Relaxed structures: ZrNi3Ge2

In ZrNi3Ge2, one Zr atom in 6 was replaced by Ti or Hf. All runs used one cell of 36 atoms, in which the atoms and the lattice relaxed.

ZrNi3Ge2 (P63/mmc), relaxed in r2SCAN+SOC:
{"group": "P6_3/mmc", "cell": {"a": 3.958, "c": 12.17}, "sites": [["Ge", "4f", "1/3", "2/3", 0.6078], ["Ni", "2a", 0, 0, 0], ["Ni", "4f", "1/3", "2/3", 0.0935], ["Zr", "2b", 0, 0, 0.25]]}

ZrNi3Ge2 (P63/mmc), relaxed in HSE06:
{"group": "P6_3/mmc", "cell": {"a": 3.95, "c": 12.169}, "sites": [["Ge", "4f", "1/3", "2/3", 0.1065], ["Ni", "2a", 0, 0, 0], ["Ni", "4f", "1/3", "2/3", 0.5941], ["Zr", "2b", 0, 0, 0.25]]}

ZrNi3Ge2 (P63/mmc), relaxed in HSEsol:
{"group": "P6_3/mmc", "cell": {"a": 3.915, "c": 12.06}, "sites": [["Ge", "4f", "1/3", "2/3", 0.1061], ["Ni", "2a", 0, 0, 0], ["Ni", "4f", "1/3", "2/3", 0.594], ["Zr", "2b", 0, 0, 0.25]]}

Ti substituting for Zr in ZrNi3Ge2 (P63/mmc), 1 in 6, relaxed in r2SCAN:
{"group": "P-62m", "cell": {"a": 6.851, "c": 12.068}, "sites": [["Ge", "6i", 0, 0.3338, 0.3567], ["Ge", "6i", 0, 0.6736, 0.1386], ["Ni", "2e", 0, 0, 0.2457], ["Ni", "4h", "1/3", "2/3", 0.2487], ["Ni", "6i", 0, 0.3378, 0.154], ["Ni", "6i", 0, 0.6672, 0.342], ["Ti", "1a", 0, 0, 0], ["Zr", "1b", 0, 0, 0.5], ["Zr", "2c", "1/3", "2/3", 0], ["Zr", "2d", "1/3", "2/3", 0.5]]}

Ti substituting for Zr in ZrNi3Ge2 (P63/mmc), 1 in 6, relaxed in PBEsol:
{"group": "P-62m", "cell": {"a": 6.845, "c": 11.912}, "sites": [["Ge", "6i", 0, 0.3339, 0.3571], ["Ge", "6i", 0, 0.6735, 0.1382], ["Ni", "2e", 0, 0, 0.2453], ["Ni", "4h", "1/3", "2/3", 0.2486], ["Ni", "6i", 0, 0.3378, 0.1521], ["Ni", "6i", 0, 0.6674, 0.3434], ["Ti", "1a", 0, 0, 0], ["Zr", "1b", 0, 0, 0.5], ["Zr", "2c", "1/3", "2/3", 0], ["Zr", "2d", "1/3", "2/3", 0.5]]}

Ti substituting for Zr in ZrNi3Ge2 (P63/mmc), 1 in 6, relaxed in r2SCAN+SOC:
{"group": "P-62m", "cell": {"a": 6.851, "c": 12.076}, "sites": [["Ge", "6i", 0, 0.3338, 0.3567], ["Ge", "6i", 0, 0.6736, 0.1387], ["Ni", "2e", 0, 0, 0.2456], ["Ni", "4h", "1/3", "2/3", 0.2487], ["Ni", "6i", 0, 0.3378, 0.1539], ["Ni", "6i", 0, 0.6673, 0.3419], ["Ti", "1a", 0, 0, 0], ["Zr", "1b", 0, 0, 0.5], ["Zr", "2c", "1/3", "2/3", 0], ["Zr", "2d", "1/3", "2/3", 0.5]]}

Ti substituting for Zr in ZrNi3Ge2 (P63/mmc), 1 in 6, relaxed in HSE06:
{"group": "P-62m", "cell": {"a": 6.837, "c": 12.068}, "sites": [["Ge", "6i", 0, 0.3333, 0.3554], ["Ge", "6i", 0, 0.6741, 0.1398], ["Ni", "2e", 0, 0, 0.2464], ["Ni", "4h", "1/3", "2/3", 0.2483], ["Ni", "6i", 0, 0.338, 0.1529], ["Ni", "6i", 0, 0.6667, 0.3426], ["Ti", "1a", 0, 0, 0], ["Zr", "1b", 0, 0, 0.5], ["Zr", "2c", "1/3", "2/3", 0], ["Zr", "2d", "1/3", "2/3", 0.5]]}

Ti substituting for Zr in ZrNi3Ge2 (P63/mmc), 1 in 6, relaxed in HSEsol:
{"group": "P-62m", "cell": {"a": 6.777, "c": 11.957}, "sites": [["Ge", "6i", 0, 0.3333, 0.355], ["Ge", "6i", 0, 0.6743, 0.1401], ["Ni", "2e", 0, 0, 0.2462], ["Ni", "4h", "1/3", "2/3", 0.2483], ["Ni", "6i", 0, 0.3381, 0.153], ["Ni", "6i", 0, 0.6667, 0.3424], ["Ti", "1a", 0, 0, 0], ["Zr", "1b", 0, 0, 0.5], ["Zr", "2c", "1/3", "2/3", 0], ["Zr", "2d", "1/3", "2/3", 0.5]]}

Hf substituting for Zr in ZrNi3Ge2 (P63/mmc), 1 in 6, relaxed in r2SCAN:
{"group": "P-62m", "cell": {"a": 6.855, "c": 12.139}, "sites": [["Ge", "6i", 0, 0.3335, 0.3574], ["Ge", "6i", 0, 0.6662, 0.1416], ["Hf", "1a", 0, 0, 0], ["Ni", "2e", 0, 0, 0.249], ["Ni", "4h", "1/3", "2/3", 0.2493], ["Ni", "6i", 0, 0.3322, 0.1553], ["Ni", "6i", 0, 0.667, 0.343], ["Zr", "1b", 0, 0, 0.5], ["Zr", "2c", "1/3", "2/3", 0], ["Zr", "2d", "1/3", "2/3", 0.5]]}

Hf substituting for Zr in ZrNi3Ge2 (P63/mmc), 1 in 6, relaxed in PBEsol:
{"group": "P-62m", "cell": {"a": 6.847, "c": 11.991}, "sites": [["Ge", "6i", 0, 0.3334, 0.3579], ["Ge", "6i", 0, 0.6658, 0.1413], ["Hf", "1a", 0, 0, 0], ["Ni", "2e", 0, 0, 0.2492], ["Ni", "4h", "1/3", "2/3", 0.2492], ["Ni", "6i", 0, 0.3319, 0.1538], ["Ni", "6i", 0, 0.6669, 0.3446], ["Zr", "1b", 0, 0, 0.5], ["Zr", "2c", "1/3", "2/3", 0], ["Zr", "2d", "1/3", "2/3", 0.5]]}

Hf substituting for Zr in ZrNi3Ge2 (P63/mmc), 1 in 6, relaxed in r2SCAN+SOC:
{"group": "P-62m", "cell": {"a": 6.856, "c": 12.139}, "sites": [["Ge", "6i", 0, 0.3335, 0.3574], ["Ge", "6i", 0, 0.6662, 0.1416], ["Hf", "1a", 0, 0, 0], ["Ni", "2e", 0, 0, 0.249], ["Ni", "4h", "1/3", "2/3", 0.2492], ["Ni", "6i", 0, 0.3321, 0.1552], ["Ni", "6i", 0, 0.667, 0.343], ["Zr", "1b", 0, 0, 0.5], ["Zr", "2c", "1/3", "2/3", 0], ["Zr", "2d", "1/3", "2/3", 0.5]]}

Hf substituting for Zr in ZrNi3Ge2 (P63/mmc), 1 in 6, relaxed in HSE06:
{"group": "P-62m", "cell": {"a": 6.842, "c": 12.148}, "sites": [["Ge", "6i", 0, 0.3335, 0.3563], ["Ge", "6i", 0, 0.6654, 0.1432], ["Hf", "1a", 0, 0, 0], ["Ni", "2e", 0, 0, 0.2494], ["Ni", "4h", "1/3", "2/3", 0.2494], ["Ni", "6i", 0, 0.3316, 0.1548], ["Ni", "6i", 0, 0.667, 0.3438], ["Zr", "1b", 0, 0, 0.5], ["Zr", "2c", "1/3", "2/3", 0], ["Zr", "2d", "1/3", "2/3", 0.5]]}

Hf substituting for Zr in ZrNi3Ge2 (P63/mmc), 1 in 6, relaxed in HSEsol:
{"group": "P-62m", "cell": {"a": 6.782, "c": 12.039}, "sites": [["Ge", "6i", 0, 0.3335, 0.3559], ["Ge", "6i", 0, 0.6655, 0.1435], ["Hf", "1a", 0, 0, 0], ["Ni", "2e", 0, 0, 0.2494], ["Ni", "4h", "1/3", "2/3", 0.2494], ["Ni", "6i", 0, 0.3318, 0.155], ["Ni", "6i", 0, 0.667, 0.3437], ["Zr", "1b", 0, 0, 0.5], ["Zr", "2c", "1/3", "2/3", 0], ["Zr", "2d", "1/3", "2/3", 0.5]]}
